Relaxed structures: ThSc3As4

One point defect at a time was put into ThSc3As4: As vacancy (next to 4 Sc and 2 Th); Sc vacancy; Th vacancy. The perfect cell has 32 atoms. Its lattice was held, and the atoms relaxed.

A neutral As vacancy (next to 4 Sc and 2 Th) in ThSc3As4 (Pm-3m), 32-atom cell, relaxed in r2SCAN:
{"group": "I4/mmm", "cell": {"a": 11.359, "c": 11.359}, "sites": [["As", "2b", 0, 0, 0.5], ["As", "4c", 0, 0.5, 0], ["As", "8h", 0.2484, 0.2484, 0], ["As", "16n", 0, 0.2491, 0.2486], ["Sc", "8f", 0.25, 0.25, 0.25], ["Sc", "8i", 0, 0.2614, 0], ["Sc", "8j", 0, 0.2484, 0.5], ["Th", "4d", 0, 0.5, 0.25], ["Th", "4e", 0, 0, 0.2412]]}

A neutral As vacancy (next to 4 Sc and 2 Th) in ThSc3As4 (Pm-3m), 32-atom cell, relaxed in PBEsol:
{"group": "I4/mmm", "cell": {"a": 11.235, "c": 11.235}, "sites": [["As", "2b", 0, 0, 0.5], ["As", "4c", 0, 0.5, 0], ["As", "8h", 0.2482, 0.2482, 0], ["As", "16n", 0, 0.2491, 0.2494], ["Sc", "8f", 0.25, 0.25, 0.25], ["Sc", "8i", 0, 0.261, 0], ["Sc", "8j", 0, 0.2485, 0.5], ["Th", "4d", 0, 0.5, 0.25], ["Th", "4e", 0, 0, 0.239]]}

A neutral Sc vacancy in ThSc3As4 (Pm-3m), 32-atom cell, relaxed in r2SCAN:
{"group": "I4/mmm", "cell": {"a": 11.359, "c": 11.359}, "sites": [["As", "4d", 0, 0.5, 0.25], ["As", "4e", 0, 0, 0.2441], ["As", "8f", 0.25, 0.25, 0.25], ["As", "8i", 0, 0.2489, 0], ["As", "8j", 0, 0.2609, 0.5], ["Sc", "2a", 0, 0, 0], ["Sc", "4c", 0, 0.5, 0], ["Sc", "16n", 0, 0.2475, 0.2505], ["Th", "8h", 0.2472, 0.2472, 0.5]]}

A neutral Sc vacancy in ThSc3As4 (Pm-3m), 32-atom cell, relaxed in PBEsol:
{"group": "I4/mmm", "cell": {"a": 11.235, "c": 11.235}, "sites": [["As", "4d", 0, 0.5, 0.25], ["As", "4e", 0, 0, 0.2465], ["As", "8f", 0.25, 0.25, 0.25], ["As", "8i", 0, 0.2488, 0], ["As", "8j", 0, 0.2593, 0.5], ["Sc", "2a", 0, 0, 0], ["Sc", "4c", 0, 0.5, 0], ["Sc", "16n", 0, 0.2481, 0.2504], ["Th", "8h", 0.2476, 0.2476, 0.5]]}

A neutral Th vacancy in ThSc3As4 (Pm-3m), 32-atom cell, relaxed in r2SCAN:
{"group": "Im-3m", "cell": {"a": 11.359}, "sites": [["As", "8c", 0.25, 0.25, 0.25], ["As", "12d", 0, 0.25, 0.5], ["As", "12e", 0, 0, 0.2417], ["Sc", "24h", 0, 0.2444, 0.2444], ["Th", "6b", 0, 0, 0.5]]}

A neutral Th vacancy in ThSc3As4 (Pm-3m), 32-atom cell, relaxed in PBEsol:
{"group": "Im-3m", "cell": {"a": 11.235}, "sites": [["As", "8c", 0.25, 0.25, 0.25], ["As", "12d", 0, 0.25, 0.5], ["As", "12e", 0, 0, 0.2395], ["Sc", "24h", 0, 0.2456, 0.2456], ["Th", "6b", 0, 0, 0.5]]}
